Relaxed structures: CaZn2GaSi

In CaZn2GaSi, one Ga atom in 5 was replaced by Cd, Au or Pb. All runs used one cell of 25 atoms, in which the atoms and the lattice relaxed.

CaZn2GaSi (I-4m2), relaxed in PBEsol:
{"group": "I-4m2", "cell": {"a": 4.017, "c": 11.069}, "sites": [["Ca", "2a", 0, 0, 0], ["Ga", "2c", 0, 0.5, 0.25], ["Si", "2d", 0, 0.5, 0.75], ["Zn", "4e", 0, 0, 0.391]]}

CaZn2GaSi (I-4m2), relaxed in HSE06:
{"group": "I-4m2", "cell": {"a": 4.068, "c": 11.302}, "sites": [["Ca", "2a", 0, 0, 0], ["Ga", "2c", 0, 0.5, 0.25], ["Si", "2d", 0, 0.5, 0.75], ["Zn", "4e", 0, 0, 0.3909]]}

Cd substituting for Ga in CaZn2GaSi (I-4m2), 1 in 5, relaxed in r2SCAN:
{"group": "I-4", "cell": {"a": 9.105, "c": 11.131}, "sites": [["Ca", "2c", 0, 0.5, 0.25], ["Ca", "8g", 0.0988, 0.1999, 0.7482], ["Cd", "2a", 0, 0, 0], ["Ga", "8g", 0.0981, 0.6989, 0.4998], ["Si", "2b", 0, 0, 0.5], ["Si", "8g", 0.0998, 0.6995, 0.9992], ["Zn", "4f", 0, 0.5, 0.6408], ["Zn", "8g", 0.1017, 0.2004, 0.3612], ["Zn", "8g", 0.1039, 0.2075, 0.1429]]}

Cd substituting for Ga in CaZn2GaSi (I-4m2), 1 in 5, relaxed in PBEsol:
{"group": "I-4", "cell": {"a": 9.033, "c": 11.095}, "sites": [["Ca", "2c", 0, 0.5, 0.25], ["Ca", "8g", 0.0987, 0.1998, 0.7486], ["Cd", "2a", 0, 0, 0], ["Ga", "8g", 0.0982, 0.6994, 0.5002], ["Si", "2b", 0, 0, 0.5], ["Si", "8g", 0.1001, 0.6996, 0.999], ["Zn", "4f", 0, 0.5, 0.6413], ["Zn", "8g", 0.1013, 0.2005, 0.3604], ["Zn", "8g", 0.1035, 0.2075, 0.1432]]}

Cd substituting for Ga in CaZn2GaSi (I-4m2), 1 in 5, relaxed in HSE06:
{"group": "I-4", "cell": {"a": 9.154, "c": 11.324}, "sites": [["Ca", "2c", 0, 0.5, 0.25], ["Ca", "8g", 0.0987, 0.1998, 0.7484], ["Cd", "2a", 0, 0, 0], ["Ga", "8g", 0.0978, 0.6989, 0.5], ["Si", "2b", 0, 0, 0.5], ["Si", "8g", 0.1001, 0.6994, 0.9993], ["Zn", "4f", 0, 0.5, 0.6412], ["Zn", "8g", 0.1017, 0.2004, 0.3603], ["Zn", "8g", 0.1039, 0.2076, 0.1429]]}

Au substituting for Ga in CaZn2GaSi (I-4m2), 1 in 5, relaxed in r2SCAN:
{"group": "I-4", "cell": {"a": 9.027, "c": 11.162}, "sites": [["Au", "2a", 0, 0, 0], ["Ca", "2c", 0, 0.5, 0.25], ["Ca", "8g", 0.0989, 0.1995, 0.7496], ["Ga", "8g", 0.0983, 0.6985, 0.4992], ["Si", "2b", 0, 0, 0.5], ["Si", "8g", 0.0984, 0.7048, 0.9991], ["Zn", "4f", 0, 0.5, 0.6405], ["Zn", "8g", 0.102, 0.2014, 0.3614], ["Zn", "8g", 0.1024, 0.2045, 0.1435]]}

Au substituting for Ga in CaZn2GaSi (I-4m2), 1 in 5, relaxed in PBEsol:
{"group": "I-4", "cell": {"a": 8.946, "c": 11.144}, "sites": [["Au", "2a", 0, 0, 0], ["Ca", "2c", 0, 0.5, 0.25], ["Ca", "8g", 0.0986, 0.1992, 0.7494], ["Ga", "8g", 0.0983, 0.6982, 0.499], ["Si", "2b", 0, 0, 0.5], ["Si", "8g", 0.0981, 0.7057, 0.999], ["Zn", "4f", 0, 0.5, 0.6411], ["Zn", "8g", 0.1021, 0.2042, 0.1447], ["Zn", "8g", 0.1027, 0.2017, 0.361]]}

Au substituting for Ga in CaZn2GaSi (I-4m2), 1 in 5, relaxed in HSE06:
{"group": "I-4", "cell": {"a": 9.066, "c": 11.356}, "sites": [["Au", "2a", 0, 0, 0], ["Ca", "2c", 0, 0.5, 0.25], ["Ca", "8g", 0.099, 0.1995, 0.7496], ["Ga", "8g", 0.0985, 0.6983, 0.4992], ["Si", "2b", 0, 0, 0.5], ["Si", "8g", 0.0986, 0.7055, 0.9992], ["Zn", "4f", 0, 0.5, 0.6408], ["Zn", "8g", 0.1018, 0.2039, 0.1436], ["Zn", "8g", 0.102, 0.2014, 0.3608]]}

Pb substituting for Ga in CaZn2GaSi (I-4m2), 1 in 5, relaxed in r2SCAN:
{"group": "I-4", "cell": {"a": 9.213, "c": 11.117}, "sites": [["Ca", "2c", 0, 0.5, 0.25], ["Ca", "8g", 0.0974, 0.1998, 0.7506], ["Ga", "8g", 0.0949, 0.702, 0.5025], ["Pb", "2a", 0, 0, 0], ["Si", "2b", 0, 0, 0.5], ["Si", "8g", 0.1039, 0.6889, 0.9995], ["Zn", "4f", 0, 0.5, 0.6415], ["Zn", "8g", 0.1007, 0.1983, 0.3598], ["Zn", "8g", 0.1087, 0.2165, 0.1421]]}

Pb substituting for Ga in CaZn2GaSi (I-4m2), 1 in 5, relaxed in PBEsol:
{"group": "I-4", "cell": {"a": 9.142, "c": 11.083}, "sites": [["Ca", "2c", 0, 0.5, 0.25], ["Ca", "8g", 0.0973, 0.1999, 0.7509], ["Ga", "8g", 0.0959, 0.7025, 0.5033], ["Pb", "2a", 0, 0, 0], ["Si", "2b", 0, 0, 0.5], ["Si", "8g", 0.104, 0.6891, 0.9996], ["Zn", "4f", 0, 0.5, 0.6419], ["Zn", "8g", 0.0995, 0.1985, 0.3591], ["Zn", "8g", 0.1085, 0.2168, 0.1424]]}

Pb substituting for Ga in CaZn2GaSi (I-4m2), 1 in 5, relaxed in HSE06:
{"group": "I-4", "cell": {"a": 9.244, "c": 11.322}, "sites": [["Ca", "2c", 0, 0.5, 0.25], ["Ca", "8g", 0.0972, 0.1997, 0.7509], ["Ga", "8g", 0.0953, 0.7022, 0.5026], ["Pb", "2a", 0, 0, 0], ["Si", "2b", 0, 0, 0.5], ["Si", "8g", 0.1039, 0.6891, 0.9996], ["Zn", "4f", 0, 0.5, 0.6421], ["Zn", "8g", 0.1003, 0.1986, 0.359], ["Zn", "8g", 0.1085, 0.216, 0.1422]]}
